Trigonal Pb2Bi2Te5 from first principles

Pb2Bi2Te5 was built from Ge2Bi2Te5 (R3m) by replacing Ge by Pb.

Method
We optimised the atoms and lattice with plane-wave rev-vdW-DF2 in VASP, keeping the symmetry. We then ran the hybrid PBEsol0 (VASP) on the result.

Computing times, on virtual CPUs of a shared server
Method | k-points | One run
rev-vdW-DF2 (VASP) | 7×7×7 | 2.6 min on 8 CPUs
SCAN (VASP) | 7×7×7 | 24 min on 2 CPUs
PBEsol0 (VASP) | 4×4×4 | 7.3 min on 12 CPUs
One run is the wall time to compute the 9-atom cell from scratch, at fixed geometry with those k-points, plus any analysis of its bands, orbitals and charges, which differs between methods.

The PBEsol0 k-mesh misses a band edge, which was reached by a step of 0.52 eV along the rev-vdW-DF2 bands. Spin-orbit coupling is left out of the properties listed below, though the crystal holds Bi, Pb and Te.

Structure
The crystal is trigonal (R3m). Its primitive cell in extended XYZ format, in Å:
9
Lattice="-2.2312 3.8645 0 2.2312 3.8645 0 0 -2.5764 -18.5261" pbc="T T T"
Pb 0 5.153 -13.647
Pb 0 2.576 -9.542
Te 0 2.576 -3.461
Te 0 0 -11.217
Te 0 5.153 -7.146
Te 0 5.153 -18.183
Te 0 2.576 -15.3
Bi 0 0 -5.38
Bi 0 5.153 -1.344

Bi has 6 Te at 3.08 to 3.33 Å.

Properties
Property | Method and value
Band gap (eV) | PBEsol0 gives 0.55
Formation energy (eV/atom) | rev-vdW-DF2 gives −0.255
Volume per atom (Å³) | rev-vdW-DF2 gives 35.50